Relaxed structures: WMoO6

In WMoO6, one Mo atom in 4 was replaced by Nb or Ta. All runs used one cell of 32 atoms, in which the atoms and the lattice relaxed.

WMoO6 (P4mm), relaxed in r2SCAN (VASP):
{"group": "P4mm", "cell": {"a": 5.296, "c": 4.014}, "sites": [["Mo", "1a", 0, 0, 0.0782], ["O", "1a", 0, 0, 0.5034], ["O", "1b", 0.5, 0.5, 0.4912], ["O", "4d", 0.2492, 0.2492, 0.9999], ["W", "1b", 0.5, 0.5, 0.9276]]}

Nb substituting for Mo in WMoO6 (P4mm), 1 in 4, relaxed in r2SCAN (VASP):
{"group": "I4mm", "cell": {"a": 10.65, "c": 8.025}, "sites": [["Mo", "2a", 0, 0, 0.5377], ["Mo", "4b", 0, 0.5, 0.0368], ["Nb", "2a", 0, 0, 0.0442], ["O", "2a", 0, 0, 0.2636], ["O", "2a", 0, 0, 0.7512], ["O", "4b", 0, 0.5, 0.2494], ["O", "8c", 0.1251, 0.1251, 0.5052], ["O", "8c", 0.1284, 0.1284, 0.9982], ["O", "8c", 0.2481, 0.2481, 0.245], ["O", "16e", 0.1232, 0.3751, 0.498], ["W", "8c", 0.2499, 0.2499, 0.9632]]}

Nb substituting for Mo in WMoO6 (P4mm), 1 in 4, relaxed in PBEsol (VASP):
{"group": "I4mm", "cell": {"a": 10.665, "c": 7.921}, "sites": [["Mo", "2a", 0, 0, 0.535], ["Mo", "4b", 0, 0.5, 0.034], ["Nb", "2a", 0, 0, 0.0408], ["O", "2a", 0, 0, 0.2652], ["O", "2a", 0, 0, 0.7531], ["O", "4b", 0, 0.5, 0.2508], ["O", "8c", 0.1249, 0.1249, 0.5047], ["O", "8c", 0.1281, 0.1281, 0.9986], ["O", "8c", 0.2485, 0.2485, 0.2434], ["O", "16e", 0.1233, 0.3751, 0.4979], ["W", "8c", 0.25, 0.25, 0.9666]]}

Ta substituting for Mo in WMoO6 (P4mm), 1 in 4, relaxed in r2SCAN (VASP):
{"group": "I4mm", "cell": {"a": 10.659, "c": 7.992}, "sites": [["Mo", "2a", 0, 0, 0.5352], ["Mo", "4b", 0, 0.5, 0.0365], ["O", "2a", 0, 0, 0.2653], ["O", "2a", 0, 0, 0.7509], ["O", "4b", 0, 0.5, 0.2502], ["O", "8c", 0.1253, 0.1253, 0.506], ["O", "8c", 0.1282, 0.1282, 0.997], ["O", "8c", 0.2475, 0.2475, 0.2448], ["O", "16e", 0.1233, 0.3751, 0.4983], ["Ta", "2a", 0, 0, 0.0411], ["W", "8c", 0.25, 0.25, 0.4641]]}

Ta substituting for Mo in WMoO6 (P4mm), 1 in 4, relaxed in PBEsol (VASP):
{"group": "I4mm", "cell": {"a": 10.677, "c": 7.89}, "sites": [["Mo", "2a", 0, 0, 0.5324], ["Mo", "4b", 0, 0.5, 0.0332], ["O", "2a", 0, 0, 0.267], ["O", "2a", 0, 0, 0.7533], ["O", "4b", 0, 0.5, 0.2511], ["O", "8c", 0.125, 0.125, 0.5055], ["O", "8c", 0.1281, 0.1281, 0.9979], ["O", "8c", 0.2481, 0.2481, 0.2433], ["O", "16e", 0.1233, 0.375, 0.498], ["Ta", "2a", 0, 0, 0.037], ["W", "8c", 0.2499, 0.2499, 0.4678]]}
